Relaxed structures: Ni2CuSn

In Ni2CuSn, every Cu atom was replaced by Ag or Au. Each began in the structure of Ni2CuSn, and the atoms and the lattice relaxed within its symmetry.

Ni2CuSn (F-43m), unstable to distortion according to a learned potential, relaxed in r2SCAN (VASP):
{"group": "F-43m", "cell": {"a": 5.933}, "sites": [["Cu", "4d", 0.25, 0.25, 0.75], ["Ni", "4b", 0, 0, 0.5], ["Ni", "4c", 0.25, 0.25, 0.25], ["Sn", "4a", 0, 0, 0]]}

Ni2CuSn (F-43m), unstable to distortion according to a learned potential, relaxed in PBEsol (Quantum ESPRESSO):
{"group": "F-43m", "cell": {"a": 5.907}, "sites": [["Cu", "4d", 0.25, 0.25, 0.75], ["Ni", "4b", 0, 0, 0.5], ["Ni", "4c", 0.25, 0.25, 0.25], ["Sn", "4a", 0, 0, 0]]}

Ni2AgSn (F-43m), unstable to distortion according to a learned potential, relaxed in r2SCAN (VASP):
{"group": "F-43m", "cell": {"a": 6.165}, "sites": [["Ag", "4d", 0.25, 0.25, 0.75], ["Ni", "4b", 0, 0, 0.5], ["Ni", "4c", 0.25, 0.25, 0.25], ["Sn", "4a", 0, 0, 0]]}

Ni2AgSn (F-43m), unstable to distortion according to a learned potential, relaxed in PBEsol (Quantum ESPRESSO):
{"group": "F-43m", "cell": {"a": 6.122}, "sites": [["Ag", "4d", 0.25, 0.25, 0.75], ["Ni", "4b", 0, 0, 0.5], ["Ni", "4c", 0.25, 0.25, 0.25], ["Sn", "4a", 0, 0, 0]]}

Ni2AuSn (F-43m), unstable to distortion according to a learned potential, relaxed in r2SCAN (VASP):
{"group": "F-43m", "cell": {"a": 6.188}, "sites": [["Au", "4d", 0.25, 0.25, 0.75], ["Ni", "4b", 0, 0, 0.5], ["Ni", "4c", 0.25, 0.25, 0.25], ["Sn", "4a", 0, 0, 0]]}

Ni2AuSn (F-43m), unstable to distortion according to a learned potential, relaxed in PBEsol (Quantum ESPRESSO):
{"group": "F-43m", "cell": {"a": 6.151}, "sites": [["Au", "4d", 0.25, 0.25, 0.75], ["Ni", "4b", 0, 0, 0.5], ["Ni", "4c", 0.25, 0.25, 0.25], ["Sn", "4a", 0, 0, 0]]}

Ni2AuSn (F-43m), held on the lattice of Ni2CuSn, spin-polarized, relaxed in r2SCAN (VASP):
{"group": "F-43m", "cell": {"a": 5.933}, "sites": [["Au", "4d", 0.25, 0.25, 0.75], ["Ni", "4b", 0, 0, 0.5], ["Ni", "4c", 0.25, 0.25, 0.25], ["Sn", "4a", 0, 0, 0]]}

Ni2AuSn (F-43m), held on the lattice of Ni2CuSn, spin-polarized, relaxed in PBEsol (Quantum ESPRESSO):
{"group": "F-43m", "cell": {"a": 5.908}, "sites": [["Au", "4d", 0.25, 0.25, 0.75], ["Ni", "4b", 0, 0, 0.5], ["Ni", "4c", 0.25, 0.25, 0.25], ["Sn", "4a", 0, 0, 0]]}
